Computed properties of NaLiBa2P2 (P-62m)

This crystal was modelled from NaLiBa2Bi2 (P-62m; itself made from NaBaBi by substitution) by replacing Bi by P.

Structure relaxed by PBE in the program VASP. Also run on that structure: the hybrid HSE06@PBE (GPAW) and r2SCAN (GPAW). Relaxed separately: the machine-learned potential PET-OMat-S.

Computing times, on virtual CPUs of a shared server
Method | k-points | One run
PBE (VASP) | 3×3×2 | not given
r2SCAN (GPAW) | 3×3×2 | 14 min on 4 CPUs
HSE06@PBE (GPAW) | 2×2×1 | 53 s on 4 CPUs
PET-OMat-S | n/a | under 1 s on 1 CPU
One run is the wall time to compute the 18-atom cell from scratch, at fixed geometry with those k-points, plus any analysis of its bands, orbitals and charges, which differs between methods.

The formation energy's elemental references include orthorhombic P.

The crystal is hexagonal (P-62m). Its primitive cell in fractional coordinates:
a, b, c = 7.881, 7.881, 9.245 Å; α, β, γ = 90°, 90°, 120°
Li 0.78 0 0
Li 0 0.78 0
Li 0.22 0.22 0
Na 0.7561 0 0.5
Na 0 0.7561 0.5
Na 0.2439 0.2439 0.5
Ba 0.415 0 0.7572
Ba 0.585 0.585 0.7572
Ba 0 0.415 0.7572
Ba 0.415 0 0.2428
Ba 0.585 0.585 0.2428
Ba 0 0.415 0.2428
P 0 0 0.7742
P 0.3333 0.6667 0
P 0.6667 0.3333 0
P 0 0 0.2258
P 0.3333 0.6667 0.5
P 0.6667 0.3333 0.5

At 0 K, PET-OMat-S finds no imaginary vibration in a supercell of 72 atoms.

Property | Method and value
Band gap (eV) | PBE gives 0.80, HSE06@PBE gives 1.59, r2SCAN gives 1.15
Formation energy (eV/atom) | PBE gives −0.824, PET-OMat-S gives −0.825
Volume per atom (Å³) | PBE gives 27.63, PET-OMat-S gives 27.63
Bulk modulus (GPa) | PET-OMat-S gives 34
Harmonic-mean electron mass (m_e) | PBE gives 0.307
Harmonic-mean hole mass (m_e) | PBE gives 0.31

In PBE the gap is direct; the valence edge is mainly P p.